Computed properties of Pb3LaSe4 (Cmmm)

Pb3LaSe4 was derived from Sr3LaSe4 (Cmmm) by replacing Sr by Pb.

How was it computed?
r2SCAN: meta-GGA DFT (VASP), gave the structure
HSE06: hybrid DFT (VASP), at the r2SCAN geometry
PBEsol: plane-wave DFT (VASP), relaxed for itself
MACE-MPA-0: machine-learned potential, relaxed for itself

Computing times, on virtual CPUs of a shared Intel Xeon server
Method | k-points | One run
r2SCAN (VASP) | 5×5×9 | not given
r2SCAN (GPAW) | 5×5×9 | 4.1 min on 8 CPUs
PBEsol (VASP) | 5×5×9 | not given
MS-B86bl (VASP) | 5×5×9 | not given
r2SCAN+rVV10 (VASP) | 5×5×9 | not given
HSE06 (VASP) | 4×4×8 | not given
MACE-MPA-0 | n/a | under 1 s on 1 CPU
One run is the wall time to compute the 8-atom cell from scratch, at fixed geometry with those k-points, plus any analysis of its bands, orbitals and charges, which differs between methods. HSE06 (VASP) takes its exact exchange from every second k-point along each axis.

HSE06 tends to make a metal's bands too wide and its moments too large, so a GGA is often nearer to measurement. The density of states is a broadened average over interpolated bands, and can be 20% or more from the value at the Fermi level itself.

Where are the atoms?
Orthorhombic, Cmmm (No. 65), with a = 8.331 Å, b = 12.340 Å, c = 4.656 Å
Se 4h (0.256, 0, 1/2), 4i (0, 0.2552, 0)
Pb 2a (0, 0, 0), 4f (1/4, 1/4, 1/2)
La 2b (0, 1/2, 0)

What does the calculation predict?
Formation energy (eV/atom): r2SCAN gives −1.043, PBEsol gives −0.870, MACE-MPA-0 gives −0.909
Volume per atom (Å³): r2SCAN gives 29.91, PBEsol gives 28.78, MACE-MPA-0 gives 30.47
Density of states at E_F (states/eV per atom): r2SCAN gives 0.37, HSE06 gives 0.28, PBEsol gives 0.39

It has no band gap in r2SCAN. It has none in HSE06 either.

What is known of its stability?
At 0 K, MACE-MPA-0 finds almost no stiffness against one strain.